Relaxed structures: MnMoN2

Films of MnMoN2 with (11-20) faces were cut to different thicknesses. Each has the bulk's composition, and bare surfaces. Indices refer to the conventional cell of the ordered crystal (P63/mmc). The in-plane lattice was held at the bulk's, and all atoms relaxed.

MnMoN2 (P63/mmc), spin-polarized, relaxed in LDA:
{"group": "P6_3/mmc", "cell": {"a": 2.799, "c": 10.378}, "sites": [["Mn", "2a", 0, 0, 0], ["Mo", "2b", 0, 0, 0.25], ["N", "4f", "1/3", "2/3", 0.1186]]}

The (11-20) surface of MnMoN2 (P63/mmc), 4.2 Å film, spin-polarized, relaxed in LDA:
24
Lattice="10.3781 0 0 0 4.8476 0 0 0 15.7986" pbc="T T F"
N 6.355 0.97 6.597
N 9.212 0.97 6.597
Mo 7.784 2.346 6.597
Mo 2.595 2.502 6.597
N 1.166 3.878 6.597
N 4.023 3.878 6.597
Mn 0 2.424 6.816
Mn 5.189 2.424 6.816
Mn 0 0 7.899
Mn 5.189 0 7.899
Mo 7.784 0.1 7.899
N 1.304 1.501 7.899
N 3.885 1.501 7.899
N 6.493 3.347 7.899
N 9.074 3.347 7.899
Mo 2.595 4.748 7.899
Mn 0 2.424 8.983
Mn 5.189 2.424 8.983
N 6.355 0.97 9.202
N 9.212 0.97 9.202
Mo 7.784 2.346 9.201
Mo 2.595 2.502 9.201
N 1.166 3.878 9.202
N 4.023 3.878 9.202
